Relaxed structures: AgBS2

The amount of Pb in AgBS2 was varied, by putting it in place of one Ag atom in cells of 32 and 16 atoms. In each cell the atoms and the lattice relaxed.

AgBS2 (I-42d), relaxed in PBEsol+D3 (SIESTA):
{"group": "I-42d", "cell": {"a": 5.4, "c": 8.525}, "sites": [["Ag", "4a", 0, 0, 0], ["B", "4b", 0, 0, 0.5], ["S", "8d", 0.1652, 0.25, 0.625]]}

Pb substituting for Ag in AgBS2 (I-42d), 12.5% Pb, relaxed in PBE (GPAW):
{"group": "I-4", "cell": {"a": 7.933, "c": 17.019}, "sites": [["Ag", "2b", 0, 0, 0.5], ["Ag", "2c", 0, 0.5, 0.25], ["Ag", "2d", 0, 0.5, 0.75], ["Ag", "8g", 0.2428, 0.2506, 0.6275], ["B", "4e", 0, 0, 0.249], ["B", "4f", 0, 0.5, 0.0011], ["B", "8g", 0.2452, 0.7517, 0.626], ["Pb", "2a", 0, 0, 0], ["S", "8g", 0.0456, 0.2016, 0.311], ["S", "8g", 0.0465, 0.6894, 0.0699], ["S", "8g", 0.0467, 0.2048, 0.8128], ["S", "8g", 0.0467, 0.7048, 0.5608]]}

Pb substituting for Ag in AgBS2 (I-42d), 12.5% Pb, relaxed in PBEsol+D3 (SIESTA):
{"group": "I-4", "cell": {"a": 7.827, "c": 16.579}, "sites": [["Ag", "2b", 0, 0, 0.5], ["Ag", "2c", 0, 0.5, 0.25], ["Ag", "2d", 0, 0.5, 0.75], ["Ag", "8g", 0.243, 0.2484, 0.6264], ["B", "4e", 0, 0, 0.2481], ["B", "4f", 0, 0.5, 0.0008], ["B", "8g", 0.2439, 0.7521, 0.6264], ["Pb", "2a", 0, 0, 0], ["S", "8g", 0.0434, 0.2036, 0.3102], ["S", "8g", 0.0434, 0.2076, 0.8135], ["S", "8g", 0.0439, 0.7074, 0.5605], ["S", "8g", 0.0444, 0.6896, 0.0713]]}

Pb substituting for Ag in AgBS2 (I-42d), 25% Pb, relaxed in PBE (GPAW):
16
Lattice="0.0237 5.6543 0.1823 5.6552 0.0237 0.0951 -0.1364 -0.2616 -8.4323" pbc="T T T"
B 2.597 2.582 -8.271
Pb 0.362 5.125 -8.198
S 3.243 4.287 -7.455
S 1.764 1.483 -6.93
B 2.614 -0.134 -6.204
Ag 5.219 2.93 -6.199
S 4.199 0.652 -5.259
S 1.366 4.54 -4.941
Ag 2.95 2.577 -4.088
B 5.588 5.467 -3.908
S 0.736 1.234 -3.178
S 4.637 4.123 -2.853
Ag 2.879 0.286 -2.029
B 5.582 2.686 -1.9
S 1.607 3.391 -1.344
S 4.332 1.926 -0.611

Pb substituting for Ag in AgBS2 (I-42d), 25% Pb, relaxed in PBEsol+D3 (SIESTA):
16
Lattice="0.0287 5.5772 0.1987 5.5708 0.0284 0.1147 -0.1681 -0.2906 -8.1772" pbc="T T T"
B 2.509 2.523 -7.994
Pb 0.346 5.049 -7.925
S 3.186 4.206 -7.232
S 1.672 1.461 -6.643
B 2.551 -0.171 -6.004
Ag 5.115 2.926 -5.917
S 4.15 0.614 -5.147
S 1.358 4.398 -4.719
Ag 2.961 2.489 -3.95
B 5.486 5.365 -3.749
S 0.713 1.228 -3.122
S 4.502 4.073 -2.705
Ag 2.805 0.303 -1.981
B 5.479 2.641 -1.81
S 1.591 3.352 -1.333
S 4.252 1.863 -0.54
